Relaxed structures: ZrTiNiSi3

In ZrTiNiSi3, every Ni atom was replaced by V or Pd. Each began in the structure of ZrTiNiSi3, and the atoms and the lattice relaxed within its symmetry.

ZrTiNiSi3 (Amm2), relaxed in PBE (CP2K):
{"group": "Amm2", "cell": {"a": 3.637, "b": 3.742, "c": 13.451}, "sites": [["Ni", "2b", 0.5, 0, 0.577], ["Si", "2a", 0, 0, 0.4624], ["Si", "2a", 0, 0, 0.735], ["Si", "2b", 0.5, 0, 0.2328], ["Ti", "2a", 0, 0, 0.0937], ["Zr", "2b", 0.5, 0, 0.8991]]}

ZrTiVSi3 (Amm2), relaxed in PBE (CP2K):
{"group": "Amm2", "cell": {"a": 3.663, "b": 3.747, "c": 13.662}, "sites": [["Si", "2a", 0, 0, 0.4584], ["Si", "2a", 0, 0, 0.7335], ["Si", "2b", 0.5, 0, 0.2327], ["Ti", "2a", 0, 0, 0.091], ["V", "2b", 0.5, 0, 0.5924], ["Zr", "2b", 0.5, 0, 0.8919]]}

ZrTiPdSi3 (Amm2), relaxed in PBE (CP2K):
{"group": "Amm2", "cell": {"a": 3.794, "b": 3.751, "c": 13.661}, "sites": [["Pd", "2b", 0.5, 0, 0.4267], ["Si", "2a", 0, 0, 0.26], ["Si", "2a", 0, 0, 0.5442], ["Si", "2b", 0.5, 0, 0.7644], ["Ti", "2a", 0, 0, 0.9024], ["Zr", "2b", 0.5, 0, 0.1023]]}

ZrTiPdSi3 (Amm2), held on the lattice of ZrTiNiSi3, relaxed in PBEsol (VASP):
{"group": "Amm2", "cell": {"a": 3.595, "b": 3.719, "c": 13.265}, "sites": [["Pd", "2b", 0.5, 0, 0.5758], ["Si", "2a", 0, 0, 0.4517], ["Si", "2a", 0, 0, 0.7391], ["Si", "2b", 0.5, 0, 0.2384], ["Ti", "2a", 0, 0, 0.0956], ["Zr", "2b", 0.5, 0, 0.8994]]}

ZrTiPdSi3 (Amm2), held on the lattice of ZrTiNiSi3, relaxed in PBE (CP2K):
{"group": "Amm2", "cell": {"a": 3.637, "b": 3.742, "c": 13.452}, "sites": [["Pd", "2b", 0.5, 0, 0.5748], ["Si", "2a", 0, 0, 0.4522], ["Si", "2a", 0, 0, 0.7396], ["Si", "2b", 0.5, 0, 0.2383], ["Ti", "2a", 0, 0, 0.0969], ["Zr", "2b", 0.5, 0, 0.8983]]}
